Relaxed structures: ZrWSi

In ZrWSi, every W atom was replaced by Ti or Nb. Each began in the structure of ZrWSi, and the atoms and the lattice relaxed within its symmetry.

ZrWSi (Ima2), relaxed in r2SCAN (our DFT code):
{"group": "Ima2", "cell": {"a": 5.12, "b": 6.286, "c": 6.189}, "sites": [["Si", "4a", 0, 0, 0.2401], ["W", "4b", 0.25, 0.6785, 0.4156], ["Zr", "4b", 0.25, 0.1543, 0.5943]]}

ZrWSi (Ima2), relaxed in WC (GPAW):
{"group": "Ima2", "cell": {"a": 5.113, "b": 6.244, "c": 6.157}, "sites": [["Si", "4a", 0, 0, 0.2402], ["W", "4b", 0.25, 0.6777, 0.4152], ["Zr", "4b", 0.25, 0.1534, 0.5946]]}

ZrWSi (Ima2), relaxed in GAM (VASP):
{"group": "Ima2", "cell": {"a": 5.047, "b": 6.222, "c": 6.166}, "sites": [["Si", "4a", 0, 0, 0.2433], ["W", "4b", 0.25, 0.6728, 0.4151], ["Zr", "4b", 0.25, 0.1586, 0.5916]]}

ZrWSi (Ima2), relaxed in rSCAN (VASP):
{"group": "Ima2", "cell": {"a": 5.116, "b": 6.275, "c": 6.176}, "sites": [["Si", "4a", 0, 0, 0.2395], ["W", "4b", 0.25, 0.6791, 0.4157], ["Zr", "4b", 0.25, 0.1535, 0.5948]]}

ZrTiSi (Ima2), relaxed in PBEsol (our DFT code):
{"group": "Ima2", "cell": {"a": 5.099, "b": 6.35, "c": 6.326}, "sites": [["Si", "4a", 0, 0, 0.2437], ["Ti", "4b", 0.25, 0.6601, 0.4089], ["Zr", "4b", 0.25, 0.1518, 0.5974]]}

ZrTiSi (Ima2), relaxed in rSCAN (VASP):
{"group": "Ima2", "cell": {"a": 5.117, "b": 6.407, "c": 6.389}, "sites": [["Si", "4a", 0, 0, 0.2442], ["Ti", "4b", 0.25, 0.659, 0.4087], ["Zr", "4b", 0.25, 0.1526, 0.5971]]}

ZrNbSi (Ima2), relaxed in PBEsol (our DFT code):
{"group": "Ima2", "cell": {"a": 5.179, "b": 6.34, "c": 6.319}, "sites": [["Nb", "4b", 0.25, 0.6651, 0.4121], ["Si", "4a", 0, 0, 0.2444], ["Zr", "4b", 0.25, 0.1549, 0.5935]]}

ZrNbSi (Ima2), relaxed in WC (GPAW):
{"group": "Ima2", "cell": {"a": 5.189, "b": 6.343, "c": 6.322}, "sites": [["Nb", "4b", 0.25, 0.665, 0.412], ["Si", "4a", 0, 0, 0.2444], ["Zr", "4b", 0.25, 0.1547, 0.5937]]}

ZrNbSi (Ima2), relaxed in GAM (VASP):
{"group": "Ima2", "cell": {"a": 5.12, "b": 6.335, "c": 6.32}, "sites": [["Nb", "4b", 0.25, 0.6648, 0.4134], ["Si", "4a", 0, 0, 0.246], ["Zr", "4b", 0.25, 0.1589, 0.5906]]}

ZrNbSi (Ima2), relaxed in rSCAN (VASP):
{"group": "Ima2", "cell": {"a": 5.213, "b": 6.401, "c": 6.381}, "sites": [["Nb", "4b", 0.25, 0.6647, 0.4122], ["Si", "4a", 0, 0, 0.245], ["Zr", "4b", 0.25, 0.156, 0.5928]]}

ZrNbSi (Ima2), held on the lattice of ZrWSi, relaxed in r2SCAN (our DFT code):
{"group": "Ima2", "cell": {"a": 5.121, "b": 6.286, "c": 6.189}, "sites": [["Nb", "4b", 0.25, 0.6651, 0.4109], ["Si", "4a", 0, 0, 0.2443], ["Zr", "4b", 0.25, 0.155, 0.5948]]}

ZrNbSi (Ima2), held on the lattice of ZrWSi, relaxed in PBEsol (our DFT code):
{"group": "Ima2", "cell": {"a": 5.105, "b": 6.238, "c": 6.146}, "sites": [["Nb", "4b", 0.25, 0.6653, 0.4106], ["Si", "4a", 0, 0, 0.244], ["Zr", "4b", 0.25, 0.1541, 0.5953]]}

ZrNbSi (Ima2), held on the lattice of ZrWSi, relaxed in rSCAN (VASP):
{"group": "Ima2", "cell": {"a": 5.116, "b": 6.275, "c": 6.176}, "sites": [["Nb", "4b", 0.25, 0.6649, 0.4106], ["Si", "4a", 0, 0, 0.2446], ["Zr", "4b", 0.25, 0.155, 0.5948]]}
